Relaxed structures: BaAu3Si

Films of BaAu3Si with (100) faces were cut to different thicknesses. Each has the bulk's composition, and bare surfaces. Indices refer to the conventional cell of the ordered crystal (I4mm). The in-plane lattice was held at the bulk's, and all atoms relaxed.

BaAu3Si (I4mm), relaxed in PBEsol:
{"group": "I4mm", "cell": {"a": 4.661, "c": 10.057}, "sites": [["Au", "2a", 0, 0, 0.5908], ["Au", "4b", 0, 0.5, 0.2592], ["Ba", "2a", 0, 0, 0.9995], ["Si", "2a", 0, 0, 0.3485]]}

The (100) surface of BaAu3Si (I4mm), 4.7 Å film, relaxed in r2SCAN:
10
Lattice="10.1938 0 0 0 4.7127 0 0 0 15.327" pbc="T T F"
Au 8.055 0 6.323
Ba 5.064 2.356 6.49
Au 2.437 0 6.583
Si 8.645 2.356 6.572
Au 0.847 2.356 6.704
Au 5.944 0 8.623
Au 7.533 2.356 8.744
Si 3.548 0 8.755
Ba 10.16 0 8.837
Au 2.958 2.356 9.004

The (100) surface of BaAu3Si (I4mm), 4.7 Å film, relaxed in PBEsol:
10
Lattice="10.0554 0 0 0 4.6613 0 0 0 15.327" pbc="T T F"
Au 7.9 0 6.376
Ba 4.977 2.331 6.48
Si 8.56 2.331 6.527
Au 2.4 0 6.653
Au 0.869 2.331 6.786
Au 5.897 0 8.541
Au 7.428 2.331 8.674
Si 3.533 0 8.8
Ba 10.005 0 8.847
Au 2.873 2.331 8.951

The (100) surface of BaAu3Si (I4mm), 7.0 Å film, relaxed in r2SCAN:
15
Lattice="10.1938 0 0 0 4.7127 0 0 0 17.654" pbc="T T F"
Ba 5.06 2.356 6.385
Au 7.802 0 6.483
Au 0.815 2.356 6.52
Si 8.573 2.356 6.463
Au 2.524 0 6.611
Ba 0.075 0 8.827
Si 3.666 0 8.827
Au 6.05 0 8.827
Au 2.904 2.356 8.827
Au 7.802 2.356 8.827
Au 2.524 0 11.043
Au 0.815 2.356 11.134
Au 7.802 0 11.171
Si 8.573 2.356 11.191
Ba 5.06 2.356 11.269

The (100) surface of BaAu3Si (I4mm), 7.0 Å film, relaxed in PBEsol:
15
Lattice="10.0554 0 0 0 4.6613 0 0 0 17.654" pbc="T T F"
Ba 4.99 2.331 6.438
Au 7.683 0 6.526
Si 8.481 2.331 6.475
Au 0.843 2.331 6.552
Au 2.459 0 6.664
Ba 0.056 0 8.827
Si 3.635 0 8.827
Au 6 0 8.827
Au 2.812 2.331 8.827
Au 7.682 2.331 8.827
Au 2.459 0 10.99
Au 7.683 0 11.128
Au 0.843 2.331 11.102
Ba 4.99 2.331 11.215
Si 8.481 2.331 11.179

The (100) surface of BaAu3Si (I4mm), 9.3 Å film, relaxed in r2SCAN:
20
Lattice="10.1938 0 0 0 4.7127 0 0 0 19.981" pbc="T T F"
Au 7.863 0 6.232
Au 2.455 0 6.438
Au 0.7 2.356 6.408
Ba 5.067 2.356 6.406
Si 8.452 2.356 6.637
Si 3.661 0 8.561
Ba 0.07 0 8.707
Au 6.069 0 8.734
Au 2.826 2.356 9.044
Au 7.835 2.356 9.027
Au 7.923 0 10.937
Au 2.738 0 10.954
Au 0.972 2.356 11.247
Ba 5.167 2.356 11.274
Si 8.757 2.356 11.42
Si 3.355 0 13.344
Au 7.552 2.356 13.543
Au 5.796 0 13.573
Ba 10.164 0 13.575
Au 2.766 2.356 13.749

The (100) surface of BaAu3Si (I4mm), 9.3 Å film, relaxed in PBEsol:
20
Lattice="10.0554 0 0 0 4.6613 0 0 0 19.981" pbc="T T F"
Au 7.727 0 6.316
Ba 4.997 2.331 6.433
Au 2.413 0 6.529
Au 0.771 2.331 6.559
Si 8.386 2.331 6.666
Si 3.623 0 8.621
Au 6.02 0 8.699
Ba 0.04 0 8.777
Au 2.72 2.331 8.996
Au 7.689 2.331 9.036
Au 2.661 0 10.945
Au 7.748 0 10.985
Ba 5.068 2.331 11.204
Au 0.992 2.331 11.282
Si 8.65 2.331 11.359
Si 3.359 0 13.315
Au 5.799 0 13.422
Ba 10.025 0 13.548
Au 7.441 2.331 13.452
Au 2.7 2.331 13.665
